Relaxed structures: Nb2AsP

Shear strain was applied to Nb2AsP between [100] and [010]. The strain is the decrease of the right angle between them, in hundredths of a radian. Indices refer to the conventional cell of the ordered crystal (Imm2). On the tetragonal axes of the simpler crystal in which P and As aren't told apart, [010] is of the type <100> and [100] is of the type <100>. Only the atoms relaxed in the strained cells.

Nb2AsP (Imm2), +1.8% shear strain between [100] and [010], relaxed in PBE (VASP):
{"group": "C2", "cell": {"a": 4.776, "b": 11.593, "c": 3.384, "beta": 134.07}, "sites": [["As", "2b", 0, 0.1672, 0.5], ["Nb", "2a", 0, 0.4952, 0], ["Nb", "2b", 0, 0.7546, 0.5], ["P", "2a", 0, 0.9177, 0]]}

Nb2AsP (Imm2), +3.6% shear strain between [100] and [010], relaxed in PBE (VASP):
{"group": "C2", "cell": {"a": 4.733, "b": 11.593, "c": 3.384, "beta": 133.55}, "sites": [["As", "2b", 0, 0.1671, 0.5], ["Nb", "2a", 0, 0.4953, 0], ["Nb", "2b", 0, 0.7547, 0.5], ["P", "2a", 0, 0.9176, 0]]}

Nb2AsP (Imm2), +5.4% shear strain between [100] and [010], relaxed in PBE (VASP):
{"group": "C2", "cell": {"a": 4.689, "b": 11.593, "c": 3.385, "beta": 133.02}, "sites": [["As", "2b", 0, 0.167, 0.5], ["Nb", "2a", 0, 0.4955, 0], ["Nb", "2b", 0, 0.7549, 0.5], ["P", "2a", 0, 0.9174, 0]]}
